Crystal record: K2Ti6V2O17 (C2/m)

The starting structure is that of K2Ti8O17 (C2/m), with the Ti on one of its sites replaced by V.

VASP relaxed the atoms and the lattice in PBE+U, with PBE PAW potentials (O, K_sv, Ti_pv, V_pv), a 520 eV cutoff, Gaussian smearing of 0.05 eV, U = 3.25 eV on V d and 6×6×2 k-points along the computed cell's own vectors. r2SCAN was run once at that geometry, with no U, from the same starting spins. The spins are collinear and spin–orbit coupling is left out, so no moment has an orbital part. An atom's moment is the part within a sphere round it, so the atoms' moments needn't add up to the cell's. In a test, such moments on V to Ni lay typically 0.2 to 0.4 μB from measured ordered moments. In a test, a search of spin orders like the one below ended with antiparallel spins for three in four known antiferromagnets, and with parallel ones for seven in eight ferromagnets.

Computing times, on virtual CPUs of a shared server
Method | k-points | Work | Runs | Total CPU time
PBE+U (VASP) | 6×6×2 | 1 cell of 27 atoms, relaxed | 4 | 4.9 h
r2SCAN (VASP) | 6×6×2 | 1 cell of 27 atoms, fixed geometry | 1 | 3.4 h
A total includes any relaxation, mostly from another method's geometry, and further runs for band edges, spin states, other properties or references, whose cells and meshes can differ.

The PBE+U formation energy is against the pure elements, each relaxed by the same method but with no U on V. It includes the fitted corrections of Wang et al. (2021) that the Materials Project uses: −0.687 eV for each O and −1.700 eV for each V. In a test on known compounds, such values lay typically 0.05 eV per atom from measured enthalpies, and over 0.18 in one case of ten. It doesn't show whether the crystal is stable against other compounds.

The crystal is monoclinic, C2/m (No. 12), with a = 15.879 Å, b = 3.831 Å, c = 12.122 Å, β = 97.3°. These and the sites are of the conventional cell, and the computed one has 27 atoms.

Element | Site | Position | Spin moment in PBE+U (μB) | Spin moment in r2SCAN (μB)
O | 4i | 0.0695, 0, 0.2158 | −0.06 | −0.07
O | 4i | 0.1091, 0, 0.4567 | −0.01 | −0.01
O | 4i | 0.1498, 0, 0.7048 | 0.00 | 0.00
O | 4i | 0.8322, 0, 0.0700 | 0.00 | 0.00
O | 4i | 0.6399, 0, 0.0819 | 0.00 | 0.00
O | 4i | 0.3125, 0, 0.6796 | 0.00 | 0.00
O | 4i | 0.2712, 0, 0.4310 | −0.01 | −0.01
O | 4i | 0.2302, 0, 0.1828 | 0.00 | 0.00
O | 2a | 0, 0, 0 | 0.00 | 0.00
K | 4i | 0.4524, 0, 0.2196 | 0.00 | 0.00
Ti | 4i | 0.1131, 0, 0.0621 | 0.00 | 0.00
Ti | 4i | 0.1933, 0, 0.5703 | 0.03 | 0.05
Ti | 4i | 0.7603, 0, 0.1742 | 0.00 | 0.01
V | 4i | 0.1562, 0, 0.3202 | 1.02 | 0.99

Net spin moment of the 27-atom cell: PBE+U gives 2.00 μB, r2SCAN gives 2.00 μB
Formation energy: PBE+U gives −3.145 eV/atom
Volume: PBE+U gives 13.54 Å³ per atom

In PBE+U the state given has parallel spins, and a gap at the computed k-points. Its spins started with sizes of 0.6 μB on Ti and 3 μB on V. The crystal was first relaxed from a start with parallel spins, and one other pattern of signs was then tried at that geometry. The first state is the one given. The other had antiparallel spins that cancel, and lay within 1 meV per atom of V of it, above or below. So small a difference leaves the true order open. The relaxation kept the symmetry of the atoms and their starting spins. Any distortions of under 0.02 Å were then averaged out.